Crystal record: Cd2Mn3Te5 (R3m)

The starting structure is that of MnTe (F-43m), with 2/5 of the Mn replaced by Cd in one ordered arrangement.

Method
The DFT code relaxed the cell in PBEsol, with the DFT code's soft PAW datasets, plane waves to 420 eV, Gaussian smearing of 0.02 eV. A copy was also relaxed with the machine-learned potential PET-OMat-S.

Computing times, on virtual CPUs of a shared Intel Xeon (Granite Rapids) server
Method | k-points | One run
PBEsol | 6×6×6 | 2.8 min on 6 CPUs
PET-OMat-S | n/a | under 1 s on 1 CPU
One run is the wall time to compute the 10-atom cell from scratch, at fixed geometry with those k-points, plus any analysis of its bands, orbitals and charges, which differs between methods.

Spin-orbit coupling is left out of the properties listed below, though the crystal holds Te. The formation energy's elemental references include antiferromagnetic fcc Mn. Bulk Cd2Mn3Te5 was computed with parallel spins. At its relaxed geometry under PBEsol, one antiparallel start ends about 135 meV per magnetic atom lower, so the moment, gap and stability given are not the ground state's.

Properties
Property | Method and value
Band gap (eV) | PBEsol gives 0.05
Formation energy (eV/atom) | PBEsol gives −0.065, PET-OMat-S gives −0.241
Spin moment per atom (μB) | PBEsol gives 1.50
Volume per atom (Å³) | PBEsol gives 31.93, PET-OMat-S gives 33.82

The PBEsol gap is so narrow that the bands may be crossed or inverted.

Stability
At 0 K, PET-OMat-S finds no imaginary vibration in a supercell of 40 atoms.

Structure
data_Cd2Mn3Te5
_symmetry_space_group_name_H-M 'R3m'
_symmetry_Int_Tables_number 160
_cell_length_a 4.505
_cell_length_b 4.505
_cell_length_c 54.493
_cell_angle_alpha 90
_cell_angle_beta 90
_cell_angle_gamma 120
loop_
_atom_site_label
_atom_site_fract_x
_atom_site_fract_y
_atom_site_fract_z
Mn1 0 0 0.4004
Mn2 0 0 0.7987
Mn3 0 0 0.5994
Cd1 0 0 0.0008
Cd2 0 0 0.2001
Te1 0 0 0.0523
Te2 0 0 0.4502
Te3 0 0 0.8479
Te4 0 0 0.2516
Te5 0 0 0.6486